Relaxed structures: W2MoN3

Biaxial strain was applied to W2MoN3 in the (001) plane. Positive strain is tensile. Indices refer to the conventional cell of the ordered crystal (Amm2). On the hexagonal axes of the simpler crystal in which Mo and W aren't told apart, (001) is of the type {10-10}. The atoms and the rest of the lattice relaxed, so that the only stress is the imposed one.

W2MoN3 (Amm2), -1% biaxial strain in the (001) plane, relaxed in r2SCAN (VASP):
{"group": "Amm2", "cell": {"a": 2.849, "b": 2.833, "c": 14.987}, "sites": [["Mo", "2b", 0.5, 0, 0.3321], ["N", "2a", 0, 0, 0.1116], ["N", "2a", 0, 0, 0.4461], ["N", "2a", 0, 0, 0.7754], ["W", "2b", 0.5, 0, 0.0007], ["W", "2b", 0.5, 0, 0.6674]]}

W2MoN3 (Amm2), -1% biaxial strain in the (001) plane, relaxed in PBEsol (VASP):
{"group": "Amm2", "cell": {"a": 2.833, "b": 2.818, "c": 14.903}, "sites": [["Mo", "2b", 0.5, 0, 0.3323], ["N", "2a", 0, 0, 0.1115], ["N", "2a", 0, 0, 0.4457], ["N", "2a", 0, 0, 0.7758], ["W", "2b", 0.5, 0, 0.0005], ["W", "2b", 0.5, 0, 0.6676]]}

W2MoN3 (Amm2), +1% biaxial strain in the (001) plane, relaxed in r2SCAN (VASP):
{"group": "Amm2", "cell": {"a": 2.907, "b": 2.89, "c": 14.781}, "sites": [["Mo", "2b", 0.5, 0, 0.332], ["N", "2a", 0, 0, 0.1117], ["N", "2a", 0, 0, 0.4463], ["N", "2a", 0, 0, 0.7756], ["W", "2b", 0.5, 0, 0.0004], ["W", "2b", 0.5, 0, 0.6673]]}

W2MoN3 (Amm2), +1% biaxial strain in the (001) plane, relaxed in PBEsol (VASP):
{"group": "Amm2", "cell": {"a": 2.89, "b": 2.875, "c": 14.7}, "sites": [["Mo", "2b", 0.5, 0, 0.3322], ["N", "2a", 0, 0, 0.1116], ["N", "2a", 0, 0, 0.446], ["N", "2a", 0, 0, 0.776], ["W", "2b", 0.5, 0, 0.0001], ["W", "2b", 0.5, 0, 0.6674]]}

W2MoN3 (Amm2), +2% biaxial strain in the (001) plane, relaxed in r2SCAN (VASP):
{"group": "Amm2", "cell": {"a": 2.935, "b": 2.919, "c": 14.684}, "sites": [["Mo", "2b", 0.5, 0, 0.668], ["N", "2a", 0, 0, 0.2244], ["N", "2a", 0, 0, 0.5536], ["N", "2a", 0, 0, 0.8883], ["W", "2b", 0.5, 0, 0.3327], ["W", "2b", 0.5, 0, 0.9997]]}

W2MoN3 (Amm2), +2% biaxial strain in the (001) plane, relaxed in PBEsol (VASP):
{"group": "Amm2", "cell": {"a": 2.919, "b": 2.903, "c": 14.606}, "sites": [["Mo", "2b", 0.5, 0, 0.3321], ["N", "2a", 0, 0, 0.1117], ["N", "2a", 0, 0, 0.4462], ["N", "2a", 0, 0, 0.776], ["W", "2b", 0.5, 0, 0.6673], ["W", "2b", 0.5, 0, 0]]}

W2MoN3 (Amm2), +2% biaxial strain in the (001) plane, other dimensions held, relaxed in r2SCAN (VASP):
{"group": "Amm2", "cell": {"a": 2.935, "b": 2.919, "c": 14.881}, "sites": [["Mo", "2b", 0.5, 0, 0.6681], ["N", "2a", 0, 0, 0.2247], ["N", "2a", 0, 0, 0.5535], ["N", "2a", 0, 0, 0.8883], ["W", "2b", 0.5, 0, 0.3326], ["W", "2b", 0.5, 0, 0.9994]]}

W2MoN3 (Amm2), +2% biaxial strain in the (001) plane, other dimensions held, relaxed in PBEsol (VASP):
{"group": "Amm2", "cell": {"a": 2.919, "b": 2.903, "c": 14.8}, "sites": [["Mo", "2b", 0.5, 0, 0.3321], ["N", "2a", 0, 0, 0.1116], ["N", "2a", 0, 0, 0.4462], ["N", "2a", 0, 0, 0.7757], ["W", "2b", 0.5, 0, 0.0003], ["W", "2b", 0.5, 0, 0.6674]]}
